Relaxed structures from a DFT study of B on Ga's site in ZnInGaO4 (R3m)

They can include metastable forms and reference structures, such as a clean host or a free molecule. Learned potentials proposed many of the starting structures, and made any amorphous part.

A periodic cell (1 B, 8 Ga, 9 In, 36 O and 9 Zn atoms), relaxed in DD-RSH-CAM:
63
Lattice="-4.966 -8.6013 0 4.966 -8.6013 0 -1.6553 -4.7785 8.5883" pbc="T T T"
Zn -1.629 -14.326 0.016
Zn 1.658 -8.632 0.015
Zn -0.024 -5.723 0.026
Zn -0.001 -17.204 0.078
O 0.037 -15.263 0.631
O -1.624 -12.395 0.611
O -3.295 -9.568 0.569
O -0.013 -9.602 0.61
O 3.302 -9.608 0.631
O -1.713 -6.691 0.614
O 1.67 -6.701 0.552
O -0.03 -3.776 0.614
O 0.006 -5.739 2.429
O -0.005 -17.202 2.471
O -1.659 -14.334 2.527
O 1.655 -13.903 2.518
Ga -1.563 -12.439 2.535
O 0.371 -11.684 2.505
O 2.934 -11.687 2.52
Ga 0.056 -9.632 2.534
O 1.651 -8.602 2.526
Ga 1.65 -6.689 2.513
Ga -1.675 -6.609 2.53
Ga -0.082 -3.848 2.529
Ga 0.024 -15.221 2.565
O -3.3 -11.481 2.553
Ga -3.313 -9.558 2.561
Ga 3.26 -9.617 2.565
O -1.642 -8.607 2.553
B 1.65 -12.423 2.973
O -3.355 -15.268 4.441
O -5.016 -12.45 4.426
O 1.64 -12.418 4.449
O -1.66 -6.637 4.426
O -1.644 -18.207 4.471
O 0.047 -15.281 4.471
O -1.595 -12.394 4.457
O 0.002 -9.627 4.456
O -3.34 -9.542 4.518
In -1.655 -14.335 5.471
In 1.664 -14.333 5.54
In -3.313 -11.472 5.468
In 3.311 -11.48 5.54
In -1.653 -8.601 5.468
In 1.653 -8.606 5.471
In -0.01 -11.464 5.627
In -0.009 -5.73 5.564
In 0.02 -17.217 5.836
O -1.751 -16.194 6.499
O -4.959 -10.649 6.543
O -3.19 -7.586 6.542
O -3.297 -13.367 6.565
O 0 -13.388 6.603
O -1.669 -10.507 6.613
O 1.662 -10.511 6.604
O -0.005 -7.665 6.565
O -1.673 -4.77 6.617
O -0.004 -17.202 8.297
Zn -1.63 -16.264 8.543
Zn -0.006 -19.081 8.568
Zn 1.622 -16.261 8.566
Zn -3.317 -13.383 8.585
Zn -0.002 -7.642 8.585

A periodic cell (1 B, 8 Ga, 9 In, 36 O and 9 Zn atoms, charge +1, net moment 1 μB), relaxed in DD-RSH-CAM:
63
Lattice="-4.966 -8.6013 0 4.966 -8.6013 0 -1.6553 -4.7785 8.5883" pbc="T T T"
Zn -1.653 -14.329 0.024
Zn -3.318 -11.472 0.025
Zn -1.659 -8.597 0.026
Zn 1.648 -8.61 0.021
Zn -0.017 -5.727 0.015
Zn -0.002 -17.204 0.06
O 1.644 -12.419 0.074
O 0.033 -15.273 0.615
O -1.626 -12.396 0.606
O -3.307 -9.562 0.565
O -0.011 -9.601 0.606
O 3.308 -9.599 0.613
O -1.698 -6.679 0.616
O 1.652 -6.691 0.562
O -0.033 -3.796 0.614
O -0.009 -17.198 2.521
Ga 0.027 -15.202 2.539
O -1.662 -14.334 2.51
O 1.657 -13.907 2.509
Ga -1.57 -12.44 2.541
O 0.378 -11.69 2.505
O 2.938 -11.688 2.508
O -3.306 -11.492 2.523
Ga -3.303 -9.564 2.527
Ga 0.054 -9.626 2.54
Ga 3.246 -9.629 2.538
O -1.636 -8.596 2.524
O 1.649 -8.6 2.509
Ga 1.649 -6.689 2.528
Ga -1.68 -6.607 2.547
O 0.002 -5.737 2.493
Ga -0.086 -3.845 2.546
B 1.647 -12.423 2.984
O -1.664 -18.213 4.446
O 0.041 -15.26 4.449
O -3.329 -15.285 4.475
O -5.012 -12.416 4.46
O -1.605 -12.398 4.462
O 1.648 -12.422 4.454
O -3.304 -9.563 4.476
O 0 -9.616 4.459
O -1.685 -6.658 4.461
In 0.001 -17.207 5.469
In -1.66 -14.325 5.508
In -3.312 -11.468 5.502
In -1.657 -8.606 5.502
In 1.644 -8.61 5.508
In 1.657 -14.332 5.569
In -0.008 -11.463 5.608
In 3.308 -11.472 5.569
In -0.008 -5.729 5.562
O -1.664 -16.244 6.52
O -3.305 -13.362 6.587
O -0.004 -13.386 6.604
O -4.966 -10.518 6.556
O -1.674 -10.505 6.606
O 1.659 -10.509 6.607
O -0.013 -7.66 6.585
O -3.307 -7.645 6.554
O -1.672 -4.769 6.623
Zn -1.738 -16.202 8.5
Zn -4.965 -10.592 8.53
Zn -3.242 -7.61 8.528

A periodic cell (9 Ga, 9 In, 36 O and 9 Zn atoms), relaxed in DD-RSH-CAM:
63
Lattice="-4.966 -8.6013 0 4.966 -8.6013 0 -1.6553 -4.7785 8.5883" pbc="T T T"
Zn -4.966 -8.603 0.008
O 0.001 -15.289 0.574
O -1.655 -12.424 0.573
O 1.655 -12.426 0.569
O -3.307 -9.561 0.567
O -0.002 -9.56 0.573
O 3.308 -9.562 0.574
O -1.659 -6.693 0.572
O 1.657 -6.692 0.568
O -0.001 -3.821 0.572
O 0.006 -17.207 2.502
Ga 0 -15.295 2.533
O -1.654 -14.337 2.517
O 1.659 -14.337 2.515
Ga -1.655 -12.428 2.534
Ga 1.657 -12.426 2.533
O -3.306 -11.47 2.515
O 0.003 -11.471 2.513
O 3.313 -11.472 2.515
Ga -3.308 -9.56 2.531
Ga 0.002 -9.557 2.534
Ga 3.313 -9.557 2.533
O -1.652 -8.606 2.515
O 1.657 -8.603 2.517
Ga -1.652 -6.694 2.531
Ga 1.659 -6.693 2.534
O 0.005 -5.738 2.503
Ga 0.004 -3.825 2.531
O -1.651 -18.166 4.477
O -3.314 -15.291 4.484
O 0.008 -15.293 4.477
O -4.968 -12.428 4.477
O -1.65 -12.423 4.483
O 1.658 -12.427 4.481
O -3.309 -9.559 4.477
O 0 -9.564 4.483
O -1.655 -6.688 4.477
In 0.001 -17.204 5.539
In -1.65 -14.341 5.537
In 1.657 -14.334 5.543
In -3.316 -11.465 5.537
In 0.007 -11.473 5.548
In 3.31 -11.472 5.543
In -1.662 -8.601 5.537
In 1.662 -8.604 5.537
In -0.005 -5.732 5.548
O -1.655 -16.247 6.59
O -3.308 -13.377 6.588
O -0.002 -13.381 6.594
O -4.972 -10.513 6.588
O -1.654 -10.514 6.59
O 1.656 -10.511 6.593
O -3.313 -7.641 6.588
O -0.002 -7.65 6.587
O -1.661 -4.776 6.598
Zn -1.656 -16.248 8.587
Zn -3.311 -13.381 8.582
Zn -0.001 -13.381 8.586
Zn -4.967 -10.513 8.582
Zn -1.655 -10.514 8.587
Zn 1.654 -10.513 8.586
Zn -3.313 -7.647 8.582
Zn -0.001 -7.647 8.581

A periodic cell (1 B, 8 Ga, 9 In, 36 O and 9 Zn atoms), relaxed in HSE06:
63
Lattice="-4.966 -8.6013 0 4.966 -8.6013 0 -1.6553 -4.7785 8.5883" pbc="T T T"
Zn -1.628 -14.324 0.012
Zn 1.653 -8.636 0.018
Zn -0.031 -5.722 0.021
Zn -0.004 -17.201 0.075
O 1.668 -6.698 0.536
O 0.034 -15.262 0.623
O -1.623 -12.395 0.596
O -3.295 -9.569 0.555
O -0.022 -9.604 0.601
O 3.303 -9.609 0.621
O -1.72 -6.696 0.606
O -0.03 -3.773 0.602
O 0.003 -5.74 2.428
O -0.008 -17.201 2.467
O -1.658 -14.334 2.537
O 1.652 -13.902 2.508
Ga -1.557 -12.434 2.527
O 0.372 -11.687 2.491
O 2.933 -11.688 2.515
O -3.296 -11.484 2.542
Ga 0.052 -9.644 2.53
O 1.65 -8.605 2.524
Ga 1.649 -6.69 2.508
Ga -1.687 -6.608 2.527
Ga -0.087 -3.843 2.527
Ga 0.031 -15.222 2.565
Ga -3.311 -9.557 2.556
Ga 3.264 -9.625 2.564
O -1.641 -8.609 2.559
B 1.648 -12.425 2.967
O -3.358 -15.271 4.444
O -5.015 -12.445 4.43
O -1.667 -6.636 4.432
O -1.633 -18.204 4.475
O 0.051 -15.293 4.476
O -1.587 -12.389 4.457
O 1.634 -12.419 4.452
O 0.001 -9.64 4.459
O -3.348 -9.542 4.518
In -1.657 -14.335 5.467
In -3.31 -11.477 5.475
In 3.309 -11.48 5.548
In -1.649 -8.602 5.476
In 1.649 -8.607 5.476
In 1.663 -14.331 5.555
In -0.01 -11.467 5.65
In -0.01 -5.733 5.583
In 0.018 -17.215 5.839
O -1.758 -16.189 6.513
O -3.297 -13.367 6.575
O -0.004 -13.397 6.617
O -4.96 -10.657 6.559
O -1.68 -10.504 6.623
O 1.664 -10.505 6.614
O -0.008 -7.671 6.579
O -3.185 -7.59 6.555
O -1.673 -4.77 6.634
O -0.004 -17.201 8.318
Zn -1.634 -16.262 8.538
Zn -0.012 -19.082 8.572
Zn 1.623 -16.262 8.567
Zn -3.316 -13.383 8.578
Zn -0.001 -7.646 8.586
